Computed properties of Hf2Ni2Al (P4/mbm)

Hf2Ni2Al was built from Hf2Ni2Sn (P4/mbm) by replacing Sn by Al.

Method
Structure relaxed by PBE in the program VASP. Also run on that structure: r2SCAN (VASP). Relaxed separately: the machine-learned potential MACE-MPA-0.

Computing times, on virtual CPUs of a shared server
Method | k-points | One run
PBE (VASP) | 5×5×10 | 2.8 min on 2 CPUs
r2SCAN (VASP) | 5×5×10 | 5.1 min on 4 CPUs
MACE-MPA-0 | n/a | under 1 s on 1 CPU
One run is the wall time to compute the 10-atom cell from scratch, at fixed geometry with those k-points, plus any analysis of its bands, orbitals and charges, which differs between methods.

The density of states is a broadened average over interpolated bands, and can be 20% or more from the value at the Fermi level itself. The properties listed below are for a state with no moment on Ni.

Properties
Property | Method and value
Formation energy (eV/atom) | PBE gives −0.583, MACE-MPA-0 gives −0.580
Volume per atom (Å³) | PBE gives 16.09, MACE-MPA-0 gives 16.16
Bulk modulus (GPa) | MACE-MPA-0 gives 139
Density of states within 0.4 eV of E_F (states/eV per atom) | PBE gives 0.63, r2SCAN gives 0.57

It has no band gap in PBE.

Stability
At 0 K, MACE-MPA-0 finds it unstable, with imaginary vibration in a supercell of 20 atoms (down to 54i cm⁻¹).

Structure
The crystal is tetragonal (P4/mbm). Its primitive cell in extended XYZ format, in Å:
10
Lattice="0 6.9836 0 0 0 6.9836 3.2985 0 0" pbc="T T T"
Ni 0 4.383 6.092
Ni 0 0.891 4.383
Ni 0 6.092 2.6
Ni 0 2.6 0.891
Al 0 3.492 3.492
Al 0 0 0
Hf 1.649 4.68 1.189
Hf 1.649 2.303 5.795
Hf 1.649 5.795 4.68
Hf 1.649 1.189 2.303